Relaxed structures: NbAs2

In NbAs2, one Nb atom in 16 was replaced by Mn, Mo or W. All runs used one cell of 48 atoms, in which the atoms and the lattice relaxed.

NbAs2 (C2/m), relaxed in r2SCAN+rVV10:
{"group": "C2/m", "cell": {"a": 9.353, "b": 3.406, "c": 7.813, "beta": 119.53}, "sites": [["As", "4i", 0.0946, 0.5, 0.894], ["As", "4i", 0.1406, 0, 0.529], ["Nb", "4i", 0.158, 0, 0.1967]]}

Mn substituting for Nb in NbAs2 (C2/m), 1 in 16, spin-polarized, relaxed in r2SCAN:
48
Lattice="9.3512 0 -0.0275 3.844 6.8389 -6.8278 -3.844 6.8389 6.8278" pbc="T T T"
As 7.214 6.839 -6.15
Mn 4.614 6.839 -5.388
As 5.368 5.147 -3.653
As 10.066 6.839 -3.656
As 5.368 8.53 -3.653
As 3.127 3.416 -3.223
As 7.793 5.136 -3.24
As 3.143 6.839 -3.216
As 7.793 8.542 -3.24
As 3.127 10.261 -3.223
Nb 3.946 1.71 -1.352
Nb 8.63 3.437 -1.377
Nb 3.961 5.136 -1.364
Nb 8.641 6.839 -1.376
Nb 3.961 8.541 -1.364
Nb 8.63 10.24 -1.377
Nb 3.946 11.968 -1.352
As 1.282 1.715 -0.73
As 5.981 3.415 -0.721
As 1.298 5.133 -0.73
As 5.978 6.839 -0.729
As 1.298 8.545 -0.73
As 5.981 10.263 -0.721
As 1.282 11.963 -0.73
As 8.063 1.738 0.693
As 3.383 3.43 0.709
As 8.053 5.142 0.684
As 3.386 6.839 0.704
As 8.053 8.535 0.684
As 3.383 10.248 0.709
As 8.063 11.939 0.693
Nb 5.39 1.715 1.322
Nb 0.715 3.438 1.328
Nb 5.39 5.137 1.33
Nb 0.721 6.839 1.333
Nb 5.39 8.541 1.33
Nb 0.715 10.24 1.328
Nb 5.39 11.963 1.322
As 6.227 3.426 3.192
As 1.547 5.132 3.212
As 6.219 6.839 3.21
As 1.547 8.546 3.212
As 6.227 10.252 3.192
As 3.964 5.149 3.611
As -0.714 6.839 3.604
As 3.964 8.528 3.611
Nb 4.816 6.839 5.521
As 2.104 6.839 6.104

Mn substituting for Nb in NbAs2 (C2/m), 1 in 16, spin-polarized, relaxed in PBEsol:
48
Lattice="9.299 0 -0.0063 3.8073 6.722 -6.7522 -3.8073 6.722 6.7522" pbc="T T T"
As 7.119 6.722 -6.041
Mn 4.542 6.722 -5.358
As 5.32 5.093 -3.637
As 9.994 6.722 -3.592
As 5.32 8.351 -3.637
As 3.103 3.359 -3.187
As 7.747 5.048 -3.194
As 3.136 6.722 -3.22
As 7.747 8.396 -3.194
As 3.103 10.085 -3.187
Nb 3.923 1.679 -1.319
Nb 8.578 3.369 -1.329
Nb 3.942 5.053 -1.347
Nb 8.592 6.722 -1.335
Nb 3.942 8.391 -1.347
Nb 8.578 10.075 -1.329
Nb 3.923 11.765 -1.319
As 1.289 1.652 -0.701
As 5.953 3.36 -0.73
As 1.302 5.042 -0.741
As 5.957 6.722 -0.734
As 1.302 8.402 -0.741
As 5.953 10.084 -0.73
As 1.289 11.792 -0.701
As 3.357 3.374 0.728
As 8.002 5.05 0.724
As 3.357 6.722 0.716
As 8.002 8.394 0.724
As 3.357 10.07 0.728
As 8.033 1.672 0.757
As 8.033 11.772 0.757
Nb 5.364 1.68 1.316
Nb 0.717 3.372 1.313
Nb 5.362 5.049 1.32
Nb 0.72 6.722 1.317
Nb 5.362 8.395 1.32
Nb 0.717 10.072 1.313
Nb 5.364 11.764 1.316
As 6.188 3.369 3.181
As 1.541 5.043 3.186
As 6.185 6.722 3.192
As 1.541 8.401 3.186
As 6.188 10.075 3.181
As 3.955 5.062 3.581
As -0.697 6.722 3.566
As 3.955 8.382 3.581
Nb 4.799 6.722 5.476
As 2.117 6.722 6.021

Mn substituting for Nb in NbAs2 (C2/m), 1 in 16, spin-polarized, relaxed in r2SCAN+rVV10:
48
Lattice="9.3317 0 -0.0251 3.8343 6.8107 -6.8039 -3.8343 6.8107 6.8039" pbc="T T T"
As 7.191 6.811 -6.121
Mn 4.604 6.811 -5.37
As 5.358 5.13 -3.642
As 10.047 6.811 -3.64
As 5.358 8.491 -3.642
As 3.118 3.402 -3.212
As 7.775 5.114 -3.229
As 3.135 6.811 -3.21
As 7.775 8.507 -3.229
As 3.118 10.219 -3.212
Nb 8.611 3.422 -1.369
Nb 3.953 5.116 -1.358
Nb 8.622 6.811 -1.369
Nb 3.953 8.506 -1.358
Nb 8.611 10.2 -1.369
Nb 3.937 1.703 -1.344
Nb 3.937 11.919 -1.344
As 1.283 1.705 -0.729
As 5.97 3.401 -0.724
As 1.298 5.111 -0.733
As 5.969 6.811 -0.731
As 1.298 8.511 -0.733
As 5.97 10.221 -0.724
As 1.283 11.917 -0.729
As 8.047 1.728 0.701
As 3.373 3.416 0.713
As 8.034 5.12 0.69
As 3.375 6.811 0.707
As 8.034 8.501 0.69
As 3.373 10.205 0.713
As 8.047 11.894 0.701
Nb 5.38 1.707 1.319
Nb 0.715 3.423 1.324
Nb 5.378 5.116 1.325
Nb 0.72 6.811 1.328
Nb 5.378 8.506 1.325
Nb 0.715 10.199 1.324
Nb 5.38 11.914 1.319
As 6.216 3.412 3.183
As 1.546 5.111 3.202
As 6.208 6.811 3.201
As 1.546 8.511 3.202
As 6.216 10.209 3.183
As 3.955 5.129 3.599
As -0.713 6.811 3.592
As 3.955 8.492 3.599
Nb 4.806 6.811 5.503
As 2.104 6.811 6.077

Mo substituting for Nb in NbAs2 (C2/m), 1 in 16, relaxed in r2SCAN:
48
Lattice="9.3498 0 -0.0192 3.8374 6.843 -6.816 -3.8374 6.843 6.816" pbc="T T T"
As 7.206 6.843 -6.112
Mo 4.543 6.843 -5.475
As 5.385 5.148 -3.638
As 10.075 6.843 -3.631
As 5.385 8.538 -3.638
As 3.118 3.425 -3.212
As 7.805 5.138 -3.224
As 3.155 6.843 -3.237
As 7.805 8.548 -3.224
As 3.118 10.261 -3.212
Nb 8.628 3.412 -1.351
Nb 3.967 5.135 -1.356
Nb 8.641 6.843 -1.357
Nb 3.967 8.551 -1.356
Nb 8.628 10.274 -1.351
Nb 3.952 1.71 -1.346
Nb 3.952 11.976 -1.346
As 1.287 1.672 -0.695
As 5.966 3.419 -0.73
As 1.293 5.125 -0.718
As 5.975 6.843 -0.722
As 1.293 8.561 -0.718
As 5.966 10.267 -0.73
As 1.287 12.014 -0.695
As 8.077 1.685 0.721
As 3.389 3.422 0.708
As 8.063 5.128 0.702
As 3.385 6.843 0.7
As 8.063 8.558 0.702
As 3.389 10.264 0.708
As 8.077 12.001 0.721
Nb 5.395 1.705 1.333
Nb 0.72 3.405 1.336
Nb 5.389 5.132 1.328
Nb 0.717 6.843 1.335
Nb 5.389 8.554 1.328
Nb 0.72 10.281 1.336
Nb 5.395 11.982 1.333
As 6.22 3.43 3.199
As 1.543 5.133 3.201
As 6.214 6.843 3.195
As 1.543 8.553 3.201
As 6.22 10.256 3.199
As 3.956 5.135 3.594
As -0.721 6.843 3.601
As 3.956 8.551 3.594
Nb 4.795 6.843 5.462
As 2.108 6.843 6.078

Mo substituting for Nb in NbAs2 (C2/m), 1 in 16, relaxed in PBEsol:
48
Lattice="9.332 0 0.0046 3.8129 6.7267 -6.7436 -3.8129 6.7267 6.7436" pbc="T T T"
As 7.16 6.727 -6.019
Mo 4.524 6.727 -5.418
As 5.357 5.061 -3.592
As 10.036 6.727 -3.572
As 5.357 8.393 -3.592
As 3.11 3.366 -3.174
As 7.784 5.052 -3.174
As 3.14 6.727 -3.198
As 7.784 8.401 -3.174
As 3.11 10.088 -3.174
Nb 3.943 1.682 -1.319
Nb 8.609 3.36 -1.312
Nb 3.954 5.049 -1.328
Nb 8.619 6.727 -1.321
Nb 3.954 8.404 -1.328
Nb 8.609 10.094 -1.312
Nb 3.943 11.772 -1.319
As 1.296 1.651 -0.705
As 5.967 3.364 -0.727
As 1.302 5.044 -0.728
As 5.972 6.727 -0.722
As 1.302 8.409 -0.728
As 5.967 10.089 -0.727
As 1.296 11.802 -0.705
As 8.047 1.662 0.75
As 3.369 3.366 0.729
As 8.036 5.047 0.738
As 3.369 6.727 0.727
As 8.036 8.407 0.738
As 3.369 10.087 0.729
As 8.047 11.792 0.75
Nb 5.386 1.674 1.326
Nb 0.722 3.351 1.321
Nb 5.385 5.045 1.326
Nb 0.722 6.727 1.324
Nb 5.385 8.409 1.326
Nb 0.722 10.102 1.321
Nb 5.386 11.779 1.326
As 6.212 3.367 3.184
As 1.549 5.046 3.175
As 6.211 6.727 3.18
As 1.549 8.408 3.175
As 6.212 10.087 3.184
As 3.966 5.047 3.573
As -0.703 6.727 3.568
As 3.966 8.406 3.573
Nb 4.798 6.727 5.431
As 2.137 6.727 6.006

Mo substituting for Nb in NbAs2 (C2/m), 1 in 16, relaxed in r2SCAN+rVV10:
48
Lattice="9.3296 0 -0.0154 3.8264 6.8163 -6.7948 -3.8264 6.8163 6.7948" pbc="T T T"
As 7.185 6.816 -6.086
Mo 4.532 6.816 -5.458
As 5.372 5.127 -3.624
As 10.052 6.816 -3.616
As 5.372 8.505 -3.624
As 3.11 3.412 -3.202
As 7.786 5.118 -3.213
As 3.145 6.816 -3.226
As 7.786 8.515 -3.213
As 3.11 10.221 -3.202
Nb 3.943 1.704 -1.339
Nb 8.609 3.399 -1.344
Nb 3.957 5.116 -1.349
Nb 8.621 6.816 -1.349
Nb 3.957 8.517 -1.349
Nb 8.609 10.234 -1.344
Nb 3.943 11.928 -1.339
As 1.286 1.666 -0.698
As 5.955 3.406 -0.732
As 1.291 5.105 -0.721
As 5.964 6.816 -0.724
As 1.291 8.527 -0.721
As 5.955 10.227 -0.732
As 1.286 11.966 -0.698
As 8.057 1.679 0.727
As 3.38 3.409 0.713
As 8.044 5.108 0.71
As 3.376 6.816 0.706
As 8.044 8.525 0.71
As 3.38 10.224 0.713
As 8.057 11.953 0.727
Nb 5.384 1.698 1.33
Nb 0.72 3.391 1.332
Nb 5.378 5.112 1.325
Nb 0.716 6.816 1.331
Nb 5.378 8.521 1.325
Nb 0.72 10.241 1.332
Nb 5.384 11.934 1.33
As 6.208 3.417 3.193
As 1.542 5.113 3.193
As 6.203 6.816 3.188
As 1.542 8.52 3.193
As 6.208 10.216 3.193
As 3.948 5.115 3.584
As -0.719 6.816 3.591
As 3.948 8.517 3.584
Nb 4.786 6.816 5.449
As 2.108 6.816 6.056

W substituting for Nb in NbAs2 (C2/m), 1 in 16, relaxed in r2SCAN:
48
Lattice="9.3466 0 -0.0212 3.8375 6.8463 -6.8141 -3.8375 6.8463 6.8141" pbc="T T T"
As 7.203 6.846 -6.109
W 4.544 6.846 -5.478
As 5.387 5.152 -3.639
As 10.071 6.846 -3.631
As 5.387 8.54 -3.639
As 3.117 3.423 -3.213
As 7.806 5.139 -3.226
As 3.15 6.846 -3.239
As 7.806 8.554 -3.226
As 3.117 10.269 -3.213
Nb 8.627 3.411 -1.351
Nb 3.966 5.136 -1.359
Nb 8.639 6.846 -1.358
Nb 3.966 8.556 -1.359
Nb 8.627 10.282 -1.351
Nb 3.952 1.71 -1.345
Nb 3.952 11.982 -1.345
As 1.288 1.678 -0.693
As 5.961 3.422 -0.733
As 1.291 5.128 -0.719
As 5.971 6.846 -0.726
As 1.291 8.564 -0.719
As 5.961 10.271 -0.733
As 1.288 12.015 -0.693
As 8.076 1.689 0.724
As 3.389 3.426 0.707
As 8.06 5.131 0.701
As 3.384 6.846 0.696
As 8.06 8.562 0.701
As 3.389 10.267 0.707
As 8.076 12.004 0.724
Nb 5.392 1.707 1.33
Nb 0.719 3.41 1.337
Nb 5.386 5.134 1.326
Nb 0.714 6.846 1.334
Nb 5.386 8.558 1.326
Nb 0.719 10.283 1.337
Nb 5.392 11.986 1.33
As 6.216 3.432 3.197
As 1.542 5.137 3.201
As 6.21 6.846 3.194
As 1.542 8.556 3.201
As 6.216 10.26 3.197
As 3.953 5.138 3.591
As -0.723 6.846 3.601
As 3.953 8.554 3.591
Nb 4.792 6.846 5.463
As 2.108 6.846 6.076

W substituting for Nb in NbAs2 (C2/m), 1 in 16, relaxed in PBEsol:
48
Lattice="9.3343 0 0.0038 3.8144 6.729 -6.7413 -3.8144 6.729 6.7413" pbc="T T T"
As 7.162 6.729 -6.016
W 4.527 6.729 -5.419
As 5.363 5.062 -3.59
As 10.037 6.729 -3.57
As 5.363 8.397 -3.59
As 3.111 3.364 -3.174
As 7.789 5.052 -3.174
As 3.135 6.729 -3.197
As 7.789 8.406 -3.174
As 3.111 10.094 -3.174
Nb 3.943 1.682 -1.318
Nb 8.611 3.358 -1.311
Nb 3.954 5.05 -1.33
Nb 8.62 6.729 -1.321
Nb 3.954 8.408 -1.33
Nb 8.611 10.1 -1.311
Nb 3.943 11.776 -1.318
As 1.298 1.656 -0.705
As 5.966 3.366 -0.729
As 1.301 5.046 -0.728
As 5.972 6.729 -0.725
As 1.301 8.412 -0.728
As 5.966 10.092 -0.729
As 1.298 11.802 -0.705
As 3.37 3.369 0.728
As 8.038 5.049 0.736
As 3.369 6.729 0.724
As 8.038 8.409 0.736
As 3.37 10.089 0.728
As 8.049 1.666 0.752
As 8.049 11.792 0.752
Nb 5.388 1.677 1.325
Nb 0.723 3.355 1.321
Nb 5.386 5.047 1.324
Nb 0.721 6.729 1.323
Nb 5.386 8.411 1.324
Nb 0.723 10.103 1.321
Nb 5.388 11.782 1.325
As 6.213 3.369 3.181
As 1.548 5.049 3.174
As 6.211 6.729 3.179
As 1.548 8.409 3.174
As 6.213 10.089 3.181
As 3.966 5.05 3.572
As -0.704 6.729 3.567
As 3.966 8.408 3.572
Nb 4.798 6.729 5.431
As 2.138 6.729 6.005

W substituting for Nb in NbAs2 (C2/m), 1 in 16, relaxed in r2SCAN+rVV10:
48
Lattice="9.3279 0 -0.0161 3.8261 6.819 -6.7932 -3.8261 6.819 6.7932" pbc="T T T"
As 7.182 6.819 -6.083
W 4.534 6.819 -5.461
As 5.374 5.131 -3.625
As 10.049 6.819 -3.614
As 5.374 8.507 -3.625
As 3.109 3.41 -3.203
As 7.787 5.118 -3.214
As 3.14 6.819 -3.229
As 7.787 8.52 -3.214
As 3.109 10.228 -3.203
Nb 3.956 5.117 -1.352
Nb 3.956 8.521 -1.352
Nb 3.942 1.705 -1.338
Nb 8.608 3.398 -1.342
Nb 8.62 6.819 -1.35
Nb 8.608 10.24 -1.342
Nb 3.942 11.933 -1.338
As 1.286 1.672 -0.695
As 5.951 3.409 -0.734
As 1.29 5.109 -0.722
As 5.96 6.819 -0.727
As 1.29 8.529 -0.722
As 5.951 10.229 -0.734
As 1.286 11.966 -0.695
As 8.058 1.683 0.73
As 3.38 3.412 0.713
As 8.043 5.111 0.709
As 3.375 6.819 0.704
As 8.043 8.527 0.709
As 3.38 10.226 0.713
As 8.058 11.955 0.73
Nb 5.383 1.7 1.328
Nb 0.72 3.397 1.333
Nb 5.377 5.115 1.323
Nb 0.716 6.819 1.331
Nb 5.377 8.523 1.323
Nb 0.72 10.241 1.333
Nb 5.383 11.938 1.328
As 6.206 3.419 3.191
As 1.541 5.116 3.194
As 6.201 6.819 3.188
As 1.541 8.522 3.194
As 6.206 10.219 3.191
As 3.948 5.117 3.583
As -0.719 6.819 3.59
As 3.948 8.52 3.583
Nb 4.784 6.819 5.451
As 2.109 6.819 6.056
